Relaxed structures: ZrPt3Se6Te2

In ZrPt3Se6Te2, every Pt atom was replaced by Ti, Mo or Sn. Each began in the structure of ZrPt3Se6Te2, and the atoms and the lattice relaxed within its symmetry.

ZrPt3Se6Te2 (P3m1), relaxed in r2SCAN+rVV10 (VASP):
{"group": "P3m1", "cell": {"a": 3.824, "c": 22.175}, "sites": [["Pt", "1a", 0, 0, 0.5215], ["Pt", "1a", 0, 0, 0.7464], ["Pt", "1a", 0, 0, 0.9878], ["Se", "1b", "1/3", "2/3", 0.0471], ["Se", "1b", "1/3", "2/3", 0.3187], ["Se", "1b", "1/3", "2/3", 0.5799], ["Se", "1b", "1/3", "2/3", 0.8028], ["Se", "1c", "2/3", "1/3", 0.1776], ["Se", "1c", "2/3", "1/3", 0.6896], ["Te", "1c", "2/3", "1/3", 0.4566], ["Te", "1c", "2/3", "1/3", 0.9242], ["Zr", "1a", 0, 0, 0.2476]]}

ZrTi3Se6Te2 (P3m1), relaxed in rev-vdW-DF2 (VASP):
{"group": "P3m1", "cell": {"a": 3.635, "c": 24.874}, "sites": [["Se", "1b", "1/3", "2/3", 0.0628], ["Se", "1b", "1/3", "2/3", 0.3134], ["Se", "1b", "1/3", "2/3", 0.5692], ["Se", "1b", "1/3", "2/3", 0.8075], ["Se", "1c", "2/3", "1/3", 0.18], ["Se", "1c", "2/3", "1/3", 0.6865], ["Te", "1c", "2/3", "1/3", 0.4377], ["Te", "1c", "2/3", "1/3", 0.9314], ["Ti", "1a", 0, 0, 0.0056], ["Ti", "1a", 0, 0, 0.512], ["Ti", "1a", 0, 0, 0.7471], ["Zr", "1a", 0, 0, 0.2467]]}

ZrMo3Se6Te2 (P3m1), unstable to distortion according to a learned potential, relaxed in rev-vdW-DF2 (VASP):
{"group": "P3m1", "cell": {"a": 3.481, "c": 25.549}, "sites": [["Mo", "1a", 0, 0, 0.0059], ["Mo", "1a", 0, 0, 0.5099], ["Mo", "1a", 0, 0, 0.7453], ["Se", "1b", "1/3", "2/3", 0.0681], ["Se", "1b", "1/3", "2/3", 0.3149], ["Se", "1b", "1/3", "2/3", 0.5719], ["Se", "1b", "1/3", "2/3", 0.8085], ["Se", "1c", "2/3", "1/3", 0.1792], ["Se", "1c", "2/3", "1/3", 0.6821], ["Te", "1c", "2/3", "1/3", 0.4356], ["Te", "1c", "2/3", "1/3", 0.9317], ["Zr", "1a", 0, 0, 0.2469]]}

ZrSn3Se6Te2 (P3m1), relaxed in rev-vdW-DF2 (VASP):
{"group": "P3m1", "cell": {"a": 3.879, "c": 25.331}, "sites": [["Se", "1b", "1/3", "2/3", 0.07], ["Se", "1b", "1/3", "2/3", 0.3079], ["Se", "1b", "1/3", "2/3", 0.5713], ["Se", "1b", "1/3", "2/3", 0.81], ["Se", "1c", "2/3", "1/3", 0.1857], ["Se", "1c", "2/3", "1/3", 0.6832], ["Sn", "1a", 0, 0, 0.007], ["Sn", "1a", 0, 0, 0.5082], ["Sn", "1a", 0, 0, 0.7464], ["Te", "1c", "2/3", "1/3", 0.4325], ["Te", "1c", "2/3", "1/3", 0.9311], ["Zr", "1a", 0, 0, 0.2466]]}

ZrSn3Se6Te2 (P3m1), held on the lattice of ZrPt3Se6Te2, relaxed in r2SCAN+rVV10 (VASP):
{"group": "P3m1", "cell": {"a": 3.824, "c": 22.176}, "sites": [["Se", "1b", "1/3", "2/3", 0.0731], ["Se", "1b", "1/3", "2/3", 0.315], ["Se", "1b", "1/3", "2/3", 0.5785], ["Se", "1b", "1/3", "2/3", 0.8155], ["Se", "1c", "2/3", "1/3", 0.1794], ["Se", "1c", "2/3", "1/3", 0.6777], ["Sn", "1a", 0, 0, 0.0046], ["Sn", "1a", 0, 0, 0.5092], ["Sn", "1a", 0, 0, 0.7462], ["Te", "1c", "2/3", "1/3", 0.4297], ["Te", "1c", "2/3", "1/3", 0.9241], ["Zr", "1a", 0, 0, 0.247]]}

ZrSn3Se6Te2 (P3m1), held on the lattice of ZrPt3Se6Te2, relaxed in rev-vdW-DF2 (VASP):
{"group": "P3m1", "cell": {"a": 3.846, "c": 21.599}, "sites": [["Se", "1b", "1/3", "2/3", 0.0743], ["Se", "1b", "1/3", "2/3", 0.3164], ["Se", "1b", "1/3", "2/3", 0.5828], ["Se", "1b", "1/3", "2/3", 0.819], ["Se", "1c", "2/3", "1/3", 0.1775], ["Se", "1c", "2/3", "1/3", 0.6747], ["Sn", "1a", 0, 0, 0.0038], ["Sn", "1a", 0, 0, 0.5104], ["Sn", "1a", 0, 0, 0.7461], ["Te", "1c", "2/3", "1/3", 0.4284], ["Te", "1c", "2/3", "1/3", 0.9198], ["Zr", "1a", 0, 0, 0.2468]]}
